Relaxed structures: YSi2TaO8

In YSi2TaO8, every Si atom was replaced by Ti or Ge. Each began in the structure of YSi2TaO8, and the atoms and the lattice relaxed within its symmetry.

YGe2TaO8 (I-4m2), held on the lattice of YSi2TaO8, relaxed in PBE (VASP):
{"group": "I-4m2", "cell": {"a": 6.727, "c": 5.987}, "sites": [["Ge", "2b", 0, 0, 0.5], ["Ge", "2c", 0, 0.5, 0.25], ["O", "8i", 0, 0.2013, 0.6807], ["O", "8i", 0, 0.321, 0.0446], ["Ta", "2d", 0, 0.5, 0.75], ["Y", "2a", 0, 0, 0]]}
